Relaxed structures: YAlO3

A uniaxial stress strained YAlO3 along [100]. Positive strain is tensile. The atoms and the rest of the lattice relaxed, so that the only stress is the imposed one.

YAlO3 (Pnma), relaxed in rMS-RPBEl (VASP):
{"group": "Pnma", "cell": {"a": 5.376, "b": 7.444, "c": 5.216}, "sites": [["Al", "4a", 0, 0, 0], ["O", "4c", 0.0237, 0.75, 0.0871], ["O", "8d", 0.2056, 0.5458, 0.7054], ["Y", "4c", 0.0538, 0.25, 0.4872]]}

YAlO3 (Pnma), -1.2% uniaxial strain along [100], relaxed in r2SCAN (our DFT code):
{"group": "Pnma", "cell": {"a": 5.262, "b": 7.404, "c": 5.194}, "sites": [["Al", "4a", 0, 0, 0], ["O", "4c", 0.0202, 0.75, 0.0835], ["O", "8d", 0.208, 0.5441, 0.7079], ["Y", "4c", 0.0486, 0.25, 0.4889]]}

YAlO3 (Pnma), -1.2% uniaxial strain along [100], relaxed in PBEsol (our DFT code):
{"group": "Pnma", "cell": {"a": 5.265, "b": 7.39, "c": 5.178}, "sites": [["Al", "4a", 0, 0, 0], ["O", "4c", 0.0218, 0.75, 0.0866], ["O", "8d", 0.2066, 0.5457, 0.7064], ["Y", "4c", 0.0515, 0.25, 0.4877]]}

YAlO3 (Pnma), -1.2% uniaxial strain along [100], relaxed in r2SCAN+D3(BJ) (our DFT code):
{"group": "Pnma", "cell": {"a": 5.242, "b": 7.381, "c": 5.181}, "sites": [["Al", "4a", 0, 0, 0], ["O", "4c", 0.0195, 0.75, 0.0828], ["O", "8d", 0.2082, 0.5437, 0.7081], ["Y", "4c", 0.0478, 0.25, 0.4891]]}

YAlO3 (Pnma), -1.2% uniaxial strain along [100], relaxed in rMS-RPBEl (VASP):
{"group": "Pnma", "cell": {"a": 5.311, "b": 7.473, "c": 5.23}, "sites": [["Al", "4a", 0, 0, 0], ["O", "4c", 0.0225, 0.75, 0.0866], ["O", "8d", 0.207, 0.5457, 0.7069], ["Y", "4c", 0.0495, 0.25, 0.4881]]}

YAlO3 (Pnma), +1.2% uniaxial strain along [100], relaxed in r2SCAN (our DFT code):
{"group": "Pnma", "cell": {"a": 5.39, "b": 7.352, "c": 5.166}, "sites": [["Al", "4a", 0, 0, 0], ["O", "4c", 0.023, 0.75, 0.0845], ["O", "8d", 0.2051, 0.5445, 0.7048], ["Y", "4c", 0.0569, 0.25, 0.487]]}

YAlO3 (Pnma), +1.2% uniaxial strain along [100], relaxed in PBEsol (our DFT code):
{"group": "Pnma", "cell": {"a": 5.393, "b": 7.338, "c": 5.147}, "sites": [["Al", "4a", 0, 0, 0], ["O", "4c", 0.0244, 0.75, 0.0876], ["O", "8d", 0.2038, 0.5461, 0.7032], ["Y", "4c", 0.0596, 0.25, 0.4857]]}

YAlO3 (Pnma), +1.2% uniaxial strain along [100], relaxed in r2SCAN+D3(BJ) (our DFT code):
{"group": "Pnma", "cell": {"a": 5.369, "b": 7.331, "c": 5.152}, "sites": [["Al", "4a", 0, 0, 0], ["O", "4c", 0.0224, 0.75, 0.0839], ["O", "8d", 0.2054, 0.5442, 0.7049], ["Y", "4c", 0.0562, 0.25, 0.4871]]}

YAlO3 (Pnma), +1.2% uniaxial strain along [100], relaxed in rMS-RPBEl (VASP):
{"group": "Pnma", "cell": {"a": 5.44, "b": 7.417, "c": 5.203}, "sites": [["Al", "4a", 0, 0, 0], ["O", "4c", 0.0247, 0.75, 0.0875], ["O", "8d", 0.2041, 0.546, 0.704], ["Y", "4c", 0.0579, 0.25, 0.4864]]}

YAlO3 (Pnma), +2.4% uniaxial strain along [100], relaxed in r2SCAN (our DFT code):
{"group": "Pnma", "cell": {"a": 5.454, "b": 7.327, "c": 5.153}, "sites": [["Al", "4a", 0, 0, 0], ["O", "4c", 0.024, 0.75, 0.085], ["O", "8d", 0.2035, 0.5447, 0.7033], ["Y", "4c", 0.0609, 0.25, 0.4861]]}

YAlO3 (Pnma), +2.4% uniaxial strain along [100], relaxed in PBEsol (our DFT code):
{"group": "Pnma", "cell": {"a": 5.457, "b": 7.313, "c": 5.133}, "sites": [["Al", "4a", 0, 0, 0], ["O", "4c", 0.0253, 0.75, 0.0881], ["O", "8d", 0.2023, 0.5462, 0.7017], ["Y", "4c", 0.0632, 0.25, 0.4848]]}

YAlO3 (Pnma), +2.4% uniaxial strain along [100], relaxed in r2SCAN+D3(BJ) (our DFT code):
{"group": "Pnma", "cell": {"a": 5.433, "b": 7.307, "c": 5.138}, "sites": [["Al", "4a", 0, 0, 0], ["O", "4c", 0.0234, 0.75, 0.0844], ["O", "8d", 0.2039, 0.5444, 0.7034], ["Y", "4c", 0.0602, 0.25, 0.4862]]}

YAlO3 (Pnma), +2.4% uniaxial strain along [100], relaxed in rMS-RPBEl (VASP):
{"group": "Pnma", "cell": {"a": 5.505, "b": 7.389, "c": 5.191}, "sites": [["Al", "4a", 0, 0, 0], ["O", "4c", 0.0256, 0.75, 0.0879], ["O", "8d", 0.2023, 0.5461, 0.7027], ["Y", "4c", 0.0618, 0.25, 0.4857]]}

YAlO3 (Pnma), +2.4% uniaxial strain along [100], other dimensions held, relaxed in r2SCAN (our DFT code):
{"group": "Pnma", "cell": {"a": 5.454, "b": 7.378, "c": 5.18}, "sites": [["Al", "4a", 0, 0, 0], ["O", "4c", 0.0245, 0.75, 0.0857], ["O", "8d", 0.2037, 0.5451, 0.7039], ["Y", "4c", 0.06, 0.25, 0.4862]]}

YAlO3 (Pnma), +2.4% uniaxial strain along [100], other dimensions held, relaxed in PBEsol (our DFT code):
{"group": "Pnma", "cell": {"a": 5.457, "b": 7.364, "c": 5.162}, "sites": [["Al", "4a", 0, 0, 0], ["O", "4c", 0.0258, 0.75, 0.0888], ["O", "8d", 0.2025, 0.5467, 0.7024], ["Y", "4c", 0.0623, 0.25, 0.485]]}

YAlO3 (Pnma), +2.4% uniaxial strain along [100], other dimensions held, relaxed in r2SCAN+D3(BJ) (our DFT code):
{"group": "Pnma", "cell": {"a": 5.433, "b": 7.356, "c": 5.166}, "sites": [["Al", "4a", 0, 0, 0], ["O", "4c", 0.0239, 0.75, 0.0851], ["O", "8d", 0.2041, 0.5448, 0.704], ["Y", "4c", 0.0593, 0.25, 0.4863]]}

YAlO3 (Pnma), +2.4% uniaxial strain along [100], other dimensions held, relaxed in rMS-RPBEl (VASP):
{"group": "Pnma", "cell": {"a": 5.505, "b": 7.444, "c": 5.216}, "sites": [["Al", "4a", 0, 0, 0], ["O", "4c", 0.0261, 0.75, 0.0886], ["O", "8d", 0.2026, 0.5465, 0.7033], ["Y", "4c", 0.0609, 0.25, 0.4856]]}
